BeHgSn2As4 (I-4)

BeHgSn2As4 was built from BeZnSn2As4 (I-4) by replacing Zn by Hg.

Method
We optimised the atoms and lattice with plane-wave r2SCAN in VASP, keeping the symmetry. We then ran the hybrid HSE06 (VASP) on the result. For comparison we relaxed it with PBEsol (ABINIT) and the machine-learned potential PET-MAD-S 1.6.

Computing times, on virtual CPUs of a shared Intel Xeon server
Method | k-points | One run
r2SCAN (VASP) | 10×10×10 | not given
r2SCAN (GPAW) | 10×10×10 | 8.2 min on 8 CPUs
PBEsol (ABINIT) | 10×10×10 | not given
MS-PBEl (VASP) | 10×10×10 | not given
HSE06 (VASP) | 5×5×5 | not given
PET-MAD-S 1.6 | n/a | under 1 s on 1 CPU
One run is the wall time to compute the 8-atom cell from scratch, at fixed geometry with those k-points, plus any analysis of its bands, orbitals and charges, which differs between methods.

Spin-orbit coupling is left out of the properties listed below, though the crystal holds Hg.

Structure
The crystal is tetragonal (I-4). Its primitive cell in extended XYZ format, in Å:
8
Lattice="-2.9249 2.9249 5.8924 2.9249 -2.9249 5.8924 2.9249 2.9249 -5.8924" pbc="T T T"
Be 0 0 0
Hg 2.925 0 2.946
As 1.308 4.53 1.349
As 1.605 1.617 4.544
As 1.617 -1.605 7.241
As 1.32 1.308 -1.349
Sn 0 0 5.892
Sn 0 2.925 2.946

Be has 4 As at 2.30 Å; Sn has 4 As at 2.62 to 2.65 Å; Hg has 4 As at 2.63 Å.

Stability
At 0 K, PET-MAD-S 1.6 finds no imaginary vibration in a supercell of 64 atoms.

Properties
Band gap (eV): r2SCAN gives 0.12, HSE06 gives 0.45, PBEsol gives 0.00
Formation energy (eV/atom): r2SCAN gives −0.131, PBEsol gives −0.060, PET-MAD-S 1.6 gives −0.137
Volume per atom (Å³): r2SCAN gives 25.20, PBEsol gives 24.84, PET-MAD-S 1.6 gives 25.20
Bulk modulus (GPa): PET-MAD-S 1.6 gives 60

The r2SCAN gap is so narrow that the bands may be crossed or inverted.